Relaxed structures: ScRu

In ScRu, a fraction x of the Sc atoms was replaced by Ti. Every composition used one cell of 8 atoms with 4 of these sites, and the atoms and the lattice relaxed.

ScTiRu2 (P4/mmm), relaxed in PBEsol (VASP):
{"group": "P4/mmm", "cell": {"a": 4.389, "c": 3.099}, "sites": [["Ru", "2f", 0, 0.5, 0], ["Sc", "1b", 0, 0, 0.5], ["Ti", "1d", 0.5, 0.5, 0.5]]}

ScTiRu2 (P4/mmm), relaxed in PBE (GPAW):
{"group": "P4/mmm", "cell": {"a": 4.444, "c": 3.136}, "sites": [["Ru", "2f", 0, 0.5, 0], ["Sc", "1b", 0, 0, 0.5], ["Ti", "1d", 0.5, 0.5, 0.5]]}
